Relaxed structures: SiO2

Films of SiO2 with (100) faces were cut to different thicknesses. Each has the bulk's composition, and bare surfaces. The in-plane lattice was held at the bulk's, and all atoms relaxed.

The (100) surface of SiO2 (P42/mnm), 12.6 Å film, relaxed in PBEsol (Quantum ESPRESSO):
18
Lattice="4.1965 0 0 0 2.6794 0 0 0 25.1134" pbc="T T F"
O 2.709 0 6.41
Si 2.225 1.34 7.323
O 1.195 0 8.064
O 3.368 1.34 8.621
Si 0.038 0 9.402
O 0.853 1.34 10.209
O 2.953 0 10.7
Si 2.133 1.34 11.506
O 1.312 0 12.313
O 3.41 1.34 12.8
Si 0.034 0 13.607
O 0.855 1.34 14.414
O 2.951 0 14.904
Si 2.137 1.34 15.711
O 1.27 0 16.492
O 3.294 1.34 17.05
Si 0.127 0 17.791
O 0.61 1.34 18.704
